Crystal record: Na2Mn3O7 (P-1)

The starting structure is Materials Project mp-19080.

Method
VASP relaxed the atoms and the lattice in PBE+U, with PBE PAW potentials (O, Na_pv, Mn_pv), a 520 eV cutoff, Gaussian smearing of 0.05 eV, U = 3.9 eV on Mn d and 4×4×4 k-points along the computed cell's own vectors. r2SCAN was run once at that geometry, with no U, from the same starting spins. The spins are collinear and spin–orbit coupling is left out, so no moment has an orbital part. An atom's moment is the part within a sphere round it, so the atoms' moments needn't add up to the cell's. In a test, such moments on V to Ni lay typically 0.2 to 0.4 μB from measured ordered moments. In a test, a search of spin orders like the one below ended with antiparallel spins for three in four known antiferromagnets, and with parallel ones for seven in eight ferromagnets.

Computing times, on virtual CPUs of a shared Intel Xeon server
Method | k-points | Work | Runs | Total CPU time
PBE+U (VASP) | 4×4×4 | 1 cell of 24 atoms, relaxed | 4 | 3.4 h
r2SCAN (VASP) | 4×4×4 | 1 cell of 24 atoms, fixed geometry | 1 | 2.3 h
A total includes any relaxation, mostly from another method's geometry, and further runs for band edges, spin states, other properties or references, whose cells and meshes can differ.

The PBE+U formation energy is against the pure elements, each relaxed by the same method but with no U on Mn. It includes the fitted corrections of Wang et al. (2021) that the Materials Project uses: −0.687 eV for each O and −1.668 eV for each Mn. In a test on known compounds, such values lay typically 0.05 eV per atom from measured enthalpies, and over 0.18 in one case of ten. It doesn't show whether the crystal is stable against other compounds.

Structure
The crystal is triclinic (P-1). Its 24-atom cell in extended XYZ format, in Å:
24
Lattice="6.8358 0.0111 -0.015 -2.4767 6.3591 0.0122 -2.5757 -2.9007 6.6442" pbc="T T T"
O 0.991 0.163 4.807
O 0.792 3.306 1.834
O 4.353 -1.32 3.87
O -2.569 4.79 2.772
O -1.312 0.608 5.751
O 3.096 2.861 0.89
O 2.804 2.713 3.749
O -1.021 0.757 2.892
O 2.144 2.201 6.522
O -0.36 1.268 0.119
O 1.515 0.544 1.627
O 0.269 2.925 5.015
O 2.391 5.38 1.009
O -0.607 -1.911 5.633
Na -1.092 2.978 3.162
Na 2.875 0.491 3.48
Na 0.082 5.085 0.413
Na 1.702 -1.615 6.228
Mn 2.02 3.611 5.178
Mn -0.237 -0.141 1.463
Mn 1.347 2.063 0.528
Mn 0.437 1.407 6.113
Mn -0.69 -0.47 4.262
Mn 2.473 3.939 2.38

Spin moments in μB, in the same order of atoms:
PBE+U: −0.06 −0.06 −0.10 −0.10 −0.10 −0.10 −0.06 −0.06 −0.09 −0.09 −0.07 −0.07 −0.08 −0.08 0.00 0.00 0.00 0.00 3.14 3.14 3.16 3.16 3.15 3.15
r2SCAN: 0.04 0.04 −0.02 −0.02 −0.02 −0.02 0.04 0.04 −0.02 −0.02 0.03 0.03 −0.01 −0.01 0.00 0.00 0.00 0.00 2.91 2.91 2.92 2.92 2.91 2.91

Results
Net spin moment of the 24-atom cell: PBE+U gives 18.00 μB, r2SCAN gives 18.00 μB
Formation energy: PBE+U gives −1.948 eV/atom
Volume: PBE+U gives 12.04 Å³ per atom

In PBE+U the state given has parallel spins, and a gap at the computed k-points. Its spins started with sizes of 5 μB on Mn. The crystal was first relaxed from a start with parallel spins, and two other patterns of signs were then tried at that geometry. The first state is the one given. The nearest other had antiparallel spins that don't cancel, with a net moment of 12.00 μB for this cell, and lay 10 meV per atom of Mn above it. An order that wasn't tried may lie lower. The relaxation kept the symmetry of the atoms and their starting spins. Any distortions of under 0.02 Å were then averaged out.